Sn3Hg3Se2Te4 (C2/m)

This crystal was modelled from Sn3Ge3Se2Te4 (Cm; itself made from GeTe by substitution) by replacing Ge by Hg, then rearranging the Se and Te atoms into a pattern of space group C2/m.

Method
r2SCAN: meta-GGA DFT (VASP), gave the structure
PBEsol: plane-wave DFT (VASP), relaxed for itself
PET-OMAD-S: machine-learned potential, relaxed for itself

Computing times, on virtual CPUs of a shared Intel Xeon server
Method | k-points | One run
r2SCAN (VASP) | 7×5×7 | not given
r2SCAN (GPAW) | 7×5×7 | 28 min on 8 CPUs
PBEsol (VASP) | 7×5×7 | not given
MS0 (VASP) | 7×5×7 | not given
PET-OMAD-S | n/a | under 1 s on 1 CPU
One run is the wall time to compute the 12-atom cell from scratch, at fixed geometry with those k-points, plus any analysis of its bands, orbitals and charges, which differs between methods.

A machine-learned potential finds that this structure, once disturbed, distorts and gains at least 9 meV per atom. The density of states is a broadened average over interpolated bands, and can be 20% or more from the value at the Fermi level itself.

Structure
The crystal is monoclinic (C2/m). Its primitive cell in POSCAR format:
Sn3Hg3Se2Te4
1.0
0.0051 4.3594 0
-2.3365 0.0027 7.0643
11.2456 -2.193 0.2969
Hg Se Te Sn
3 2 4 3
Direct
0.5102 0.535 0.0204
0.1711 0.5159 0.3421
0.832 0.4968 0.6639
0.2518 0.2283 0.5036
0.0903 0.8036 0.1807
0.5894 0.2938 0.1788
0.913 0.2643 0.826
0.4291 0.7675 0.8583
0.7527 0.738 0.5055
0.0078 0.0106 0.0156
0.3343 0.0212 0.6687
0.6711 0.0159 0.3421

Properties
Property | r2SCAN | PBEsol | PET-OMAD-S
Formation energy (eV/atom) | −0.204 | −0.210 | −0.223
Volume per atom (Å³) | 29.12 | 27.46 | 27.36
Bulk modulus (GPa) | n/a | n/a | 45
Density of states within 0.4 eV of E_F (states/eV per atom) | 0.35 | 0.40 | n/a

It has no band gap in r2SCAN.

Stability
At 0 K, PET-OMAD-S finds no imaginary vibration in a supercell of 24 atoms.